Computed properties of Ca2TiMoO6 (P4/mmm)

This crystal was derived from Ca2TiMnO6 (P4/mmm; itself made from SrTiO3 by substitution) by replacing Mn by Mo.

How was it computed?
PBEsol: plane-wave DFT, gave the structure
PET-OMat-S: machine-learned potential, relaxed for itself

Computing times, on virtual CPUs of a shared Intel Xeon (Granite Rapids) server
Method | k-points | One run
PBEsol | 8×8×4 | 12 s on 1 CPU
r2SCAN | 8×8×4 | 37 s on 1 CPU
HSE03 | 5×5×2 | 2.9 min on 1 CPU
PET-OMat-S | n/a | under 1 s on 1 CPU
One run is the wall time to compute the 10-atom cell from scratch, at fixed geometry with those k-points, plus any analysis of its bands, orbitals and charges, which differs between methods.

A machine-learned potential finds that this structure, once disturbed, distorts and gains at least 102 meV per atom. The density of states is a broadened average over interpolated bands, and can be 20% or more from the value at the Fermi level itself.

Where are the atoms?
data_Ca2TiMoO6
_symmetry_space_group_name_H-M 'P4/mmm'
_symmetry_Int_Tables_number 123
_cell_length_a 3.86
_cell_length_b 3.86
_cell_length_c 7.824
_cell_angle_alpha 90
_cell_angle_beta 90
_cell_angle_gamma 90
loop_
_atom_site_label
_atom_site_fract_x
_atom_site_fract_y
_atom_site_fract_z
O1 0 0.5 0
O2 0.5 0.5 0.2458
O3 0 0.5 0.5
Ca1 0 0 0.2302
Ti1 0.5 0.5 0
Mo1 0.5 0.5 0.5

What does the calculation predict?
Formation energy (eV/atom): PBEsol gives −2.808
Volume per atom (Å³): PBEsol gives 11.66, PET-OMat-S gives 12.37
Density of states at E_F (states/eV per atom): PBEsol gives 0.24

It has no band gap in PBEsol, and the states at the Fermi level are mainly Mo d.

What is known of its stability?
At 0 K, PET-OMat-S finds it unstable, with imaginary vibration at the zone centre (down to 108i cm⁻¹).